Relaxed structures: GeBiSbTe4

Sheets with different numbers of (001) layers were taken from layered GeBiSbTe4, stacked as in the bulk. Indices refer to the conventional cell of the ordered crystal (Pm). On the hexagonal axes of the simpler crystal in which Sb and Bi aren't told apart, (001) is of the type {0001}. Each sheet stands free in vacuum, and its atoms and in-plane lattice relaxed.

GeBiSbTe4 (Pm), relaxed in r2SCAN+rVV10 (VASP):
{"group": "Pm", "cell": {"a": 7.425, "b": 4.283, "c": 14.336, "beta": 100.05}, "sites": [["Bi", "1a", 0.4261, 0, 0.2732], ["Bi", "1b", 0.4976, 0.5, 0.9988], ["Ge", "1a", 0.5716, 0, 0.7113], ["Ge", "1b", 0.0706, 0.5, 0.7139], ["Sb", "1a", 0.9969, 0, 0.9811], ["Sb", "1b", 0.9269, 0.5, 0.2886], ["Te", "1a", 0.1319, 0, 0.4044], ["Te", "1a", 0.2863, 0, 0.8658], ["Te", "1a", 0.7204, 0, 0.136], ["Te", "1a", 0.8707, 0, 0.6156], ["Te", "1b", 0.2017, 0.5, 0.1301], ["Te", "1b", 0.3719, 0.5, 0.6144], ["Te", "1b", 0.6378, 0.5, 0.4024], ["Te", "1b", 0.7896, 0.5, 0.8643]]}

A sheet of GeBiSbTe4 (Pm), 1 layer, relaxed in r2SCAN+rVV10 (VASP):
14
Lattice="4.257 0 0 0 7.3709 0 0 0 24.1473" pbc="T T F"
Te 2.129 3.703 6.478
Te 0 7.33 6.453
Sb 2.129 6.112 8.098
Bi 0 2.46 8.317
Te 0 4.971 10.236
Te 2.129 1.158 10.322
Bi 2.129 3.674 12.223
Sb 0 0.027 12.476
Te 0 2.453 14.098
Te 2.129 6.153 14.124
Ge 2.129 1.227 16.304
Ge 0 4.938 16.318
Te 0 0.005 17.697
Te 2.129 3.701 17.677

A sheet of GeBiSbTe4 (Pm), 2 layers, relaxed in r2SCAN+rVV10 (VASP):
28
Lattice="4.2655 0 0 0 7.3871 0 0 0 37.9858" pbc="T T F"
Te 0 7.352 6.25
Te 2.133 3.719 6.276
Sb 2.133 6.134 7.89
Bi 0 2.473 8.113
Te 0 4.987 10.027
Te 2.133 1.169 10.113
Bi 2.133 3.691 12.006
Sb 0 0.035 12.259
Te 0 2.465 13.88
Te 2.133 6.176 13.905
Ge 2.133 1.236 16.056
Ge 0 4.949 16.074
Te 0 0.006 17.443
Te 2.133 3.714 17.441
Te 0 2.445 20.515
Te 2.133 6.187 20.542
Sb 2.133 1.218 22.167
Bi 0 4.944 22.388
Te 0 0.075 24.296
Te 2.133 3.642 24.384
Bi 2.133 6.16 26.285
Sb 0 2.503 26.535
Te 2.133 1.261 28.18
Te 0 4.936 28.153
Ge 0 0.038 30.37
Ge 2.133 3.713 30.36
Te 0 2.484 31.745
Te 2.133 6.191 31.728
